Relaxed structures: Ba2CuO2F2

One point defect at a time was put into Ba2CuO2F2: O vacancy; F vacancy; O interstitial. The perfect cell has 35 atoms. Its lattice was held, and the atoms relaxed.

A neutral O vacancy in Ba2CuO2F2 (I4/mmm), 35-atom cell, relaxed in r2SCAN:
{"group": "C2/m", "cell": {"a": 12.362, "b": 14.639, "c": 8.741, "beta": 135.0}, "sites": [["Ba", "4h", 0, 0.1261, 0.5], ["Ba", "8j", 0.1063, 0.3735, 0.3045], ["Ba", "8j", 0.2067, 0.132, 0.1054], ["Cu", "2d", 0, 0.5, 0.5], ["Cu", "4i", 0.0968, 0, 0.2938], ["Cu", "4i", 0.1972, 0.5, 0.0896], ["F", "4h", 0, 0.3133, 0.5], ["F", "8j", 0.0973, 0.1879, 0.2931], ["F", "8j", 0.2013, 0.3156, 0.0976], ["O", "2b", 0, 0.5, 0], ["O", "4i", 0.0905, 0.5, 0.7915], ["O", "4i", 0.1004, 0, 0.8217], ["O", "4i", 0.1994, 0, 0.6145], ["O", "4i", 0.2167, 0.5, 0.6248]]}

A neutral O vacancy in Ba2CuO2F2 (I4/mmm), 35-atom cell, relaxed in PBEsol:
{"group": "C2/m", "cell": {"a": 12.271, "b": 14.504, "c": 8.677, "beta": 135.0}, "sites": [["Ba", "4h", 0, 0.1262, 0.5], ["Ba", "8j", 0.1063, 0.3735, 0.3045], ["Ba", "8j", 0.2071, 0.1321, 0.1054], ["Cu", "2d", 0, 0.5, 0.5], ["Cu", "4i", 0.0972, 0, 0.2945], ["Cu", "4i", 0.1977, 0.5, 0.0902], ["F", "4h", 0, 0.313, 0.5], ["F", "8j", 0.0973, 0.1878, 0.2926], ["F", "8j", 0.2018, 0.3154, 0.0981], ["O", "2b", 0, 0.5, 0], ["O", "4i", 0.0896, 0.5, 0.7909], ["O", "4i", 0.1009, 0, 0.8223], ["O", "4i", 0.1987, 0, 0.6126], ["O", "4i", 0.2165, 0.5, 0.6259]]}

A neutral F vacancy in Ba2CuO2F2 (I4/mmm), 35-atom cell, relaxed in r2SCAN:
{"group": "I4", "cell": {"a": 8.741, "c": 14.639}, "sites": [["Ba", "2a", 0, 0, 0.5708], ["Ba", "2a", 0, 0, 0.8221], ["Ba", "8c", 0.1005, 0.7011, 0.3273], ["Ba", "8c", 0.1043, 0.6902, 0.0754], ["Cu", "2a", 0, 0, 0.1935], ["Cu", "8c", 0.1012, 0.7, 0.7004], ["F", "2a", 0, 0, 0.3827], ["F", "8c", 0.0969, 0.7113, 0.8902], ["F", "8c", 0.0992, 0.7016, 0.5133], ["O", "4b", 0, 0.5, 0.2032], ["O", "8c", 0.099, 0.1995, 0.7004], ["O", "8c", 0.1, 0.1995, 0.1955]]}

A neutral F vacancy in Ba2CuO2F2 (I4/mmm), 35-atom cell, relaxed in PBEsol:
{"group": "I4", "cell": {"a": 8.677, "c": 14.504}, "sites": [["Ba", "2a", 0, 0, 0.5707], ["Ba", "2a", 0, 0, 0.8221], ["Ba", "8c", 0.101, 0.7012, 0.3273], ["Ba", "8c", 0.1045, 0.6899, 0.0753], ["Cu", "2a", 0, 0, 0.1934], ["Cu", "8c", 0.1012, 0.7, 0.7003], ["F", "2a", 0, 0, 0.3828], ["F", "8c", 0.0968, 0.712, 0.8906], ["F", "8c", 0.0985, 0.7014, 0.5131], ["O", "4b", 0, 0.5, 0.2035], ["O", "8c", 0.099, 0.1993, 0.7003], ["O", "8c", 0.0998, 0.1995, 0.1953]]}

A neutral O interstitial in Ba2CuO2F2 (I4/mmm), 35-atom cell, relaxed in r2SCAN:
36
Lattice="3.9091 7.8181 0 7.8181 -3.9091 0 -5.8636 -1.9545 -7.3196" pbc="T T T"
O 1.898 -3.927 -7.294
O 1.902 -0.068 -7.298
O 3.919 1.96 -7.274
Cu 5.827 1.959 -7.31
O -2.035 3.923 -7.292
O 1.897 3.956 -7.283
Cu 1.866 1.952 -7.126
Ba 3.895 -3.871 -5.455
Ba -0.077 -0.013 -5.454
Ba -0.056 3.893 -5.427
Ba 3.818 0.029 -5.341
Ba 3.821 3.88 -5.338
O 1.733 1.919 -5.226
F 1.918 -1.977 -4.68
F -2.062 -1.908 -4.656
F -1.995 1.907 -4.652
F 6.228 2.034 -4.708
F 3.884 1.951 -3.597
F -0.038 0.02 -2.708
F 7.771 -0.042 -2.687
F 3.895 -0.436 -2.642
F 7.767 3.926 -2.55
F 3.766 4.343 -2.644
Ba 5.833 1.942 -1.987
Ba 1.889 1.961 -2.041
Ba 1.889 -1.961 -1.932
Ba 5.829 -2.001 -1.893
Ba 1.86 5.918 -1.896
O 1.919 0.023 -0.106
Cu 3.852 0.001 -0.068
O 5.805 0.004 -0.078
O 9.686 -0.016 -0.104
O 3.836 1.972 -0.121
Cu 3.82 3.919 -0.08
O 5.711 3.892 -0.071
Cu 7.756 -0.02 -0.024

A neutral O interstitial in Ba2CuO2F2 (I4/mmm), 35-atom cell, relaxed in PBEsol:
36
Lattice="3.8803 7.7607 0 7.7607 -3.8803 0 -5.8205 -1.9402 -7.2521" pbc="T T T"
O 1.875 -3.899 -7.207
O 1.891 -0.063 -7.225
O 3.876 1.945 -7.208
Cu 5.782 1.942 -7.238
O -2.028 3.893 -7.206
O 1.883 3.924 -7.213
Cu 1.852 1.938 -7.062
Ba 3.867 -3.842 -5.404
Ba -0.08 -0.013 -5.406
Ba -0.057 3.867 -5.378
Ba 3.782 0.025 -5.292
Ba 3.789 3.853 -5.29
O 1.723 1.905 -5.176
F 1.907 -1.96 -4.635
F -2.051 -1.89 -4.613
F -1.974 1.884 -4.611
F 6.202 2.021 -4.645
F 3.85 1.936 -3.559
F -0.033 0.027 -2.689
F 7.716 -0.049 -2.67
F 3.87 -0.458 -2.638
F 3.742 4.337 -2.639
F 7.712 3.897 -2.519
Ba 1.868 1.948 -2.014
Ba 5.795 1.927 -1.967
Ba 5.787 -1.987 -1.876
Ba 1.876 -1.944 -1.915
Ba 1.848 5.875 -1.879
O 1.902 0.029 -0.116
Cu 3.823 0.004 -0.064
O 5.761 0.01 -0.085
O 3.808 1.959 -0.123
O 1.854 3.856 -0.121
Cu 3.792 3.893 -0.075
O 5.681 3.861 -0.074
Cu 7.697 -0.022 -0.021
